Tetragonal Sr3MgCd3La from first principles

Sr3MgCd3La was built from Ba3Mg4La (P4/mmm) by replacing Ba by Sr, then replacing 75% of the Mg by Cd in an ordered pattern.

How was it computed?
VASP relaxed the cell in r2SCAN, with PBE PAW potentials (Mg, Sr_sv, Cd, La), a 450 eV cutoff, Gaussian smearing of 0.1 eV. A copy was also relaxed with PBEsol (VASP) and the machine-learned potential PET-MAD-S 1.6.

Computing times, on virtual CPUs of a shared Intel Xeon server
Method | k-points | One run
r2SCAN (VASP) | 5×5×5 | 3.3 min on 16 CPUs
PBEsol (VASP) | 5×5×5 | 3.3 min on 8 CPUs
OFR2 (VASP) | 5×5×5 | 29 min on 6 CPUs
PET-MAD-S 1.6 | n/a | under 1 s on 1 CPU
One run is the wall time to compute the 16-atom cell from scratch, at fixed geometry with those k-points, plus any analysis of its bands, orbitals and charges, which differs between methods.

The density of states is a broadened average over interpolated bands, and can be 20% or more from the value at the Fermi level itself.

Where are the atoms?
data_Sr3MgCd3La
_symmetry_space_group_name_H-M 'I4/mmm'
_symmetry_Int_Tables_number 139
_cell_length_a 5.711
_cell_length_b 5.711
_cell_length_c 32.15
_cell_angle_alpha 90
_cell_angle_beta 90
_cell_angle_gamma 90
loop_
_atom_site_label
_atom_site_fract_x
_atom_site_fract_y
_atom_site_fract_z
Cd1 0 0 0.0609
Cd2 0 0 0.4374
Cd3 0 0 0.1929
Mg1 0 0 0.309
Sr1 0 0.5 0
Sr2 0 0.5 0.1245
La1 0 0.5 0.25

What is known of its stability?
At 0 K, PET-MAD-S 1.6 finds no imaginary vibration in a supercell of 64 atoms.

What does the calculation predict?
Method | Formation energy (eV/atom) | Volume per atom (Å³) | Bulk modulus (GPa) | Density of states within 0.4 eV of E_F (states/eV per atom)
r2SCAN | −0.284 | 32.77 | n/a | 0.79
PBEsol | −0.253 | 31.21 | n/a | 0.80
PET-MAD-S 1.6 | −0.279 | 32.49 | 29 | n/a

It has no band gap in r2SCAN.